Computed properties of ZrNbO4 (Pmmn)

ZrNbO4 was derived from ZrTiO4 (Pmmn; itself made from ZrO2 by substitution) by replacing Ti by Nb.

We optimised the atoms and lattice with plane-wave r2SCAN in VASP, keeping the symmetry. For comparison we relaxed it with LDA (VASP).

Computing times, on virtual CPUs of a shared server
Method | k-points | One run
r2SCAN (VASP) | 9×9×3 | 1.7 min on 4 CPUs
LDA (VASP) | 9×9×3 | 3.8 min on 1 CPU
revTPSS (VASP) | 9×9×3 | 5.7 min on 2 CPUs
One run is the wall time to compute the 12-atom cell from scratch, at fixed geometry with those k-points, plus any analysis of its bands, orbitals and charges, which differs between methods.

A machine-learned potential finds that this structure, once disturbed, distorts and gains at least 41 meV per atom.

Property | Method and value
Formation energy (eV/atom) | r2SCAN gives −3.181, LDA gives −3.332
Volume per atom (Å³) | r2SCAN gives 10.94, LDA gives 10.41

It has no band gap in r2SCAN, and the states at the Fermi level are mainly Nb d. The machine-learned potential MACE-MPA-0 has no result, as it relaxes the parent to another structure.

Orthorhombic, Pmmn (No. 59, origin choice 1), with a = 3.569 Å, b = 3.575 Å, c = 10.283 Å
O 2b (0, 1/2, 0.0265), 2b (0, 1/2, 0.2821), 2b (1/2, 0, 0.2286), 2b (1/2, 0, 0.4726)
Nb 2a (0, 0, 0.3766)
Zr 2a (0, 0, 0.8725)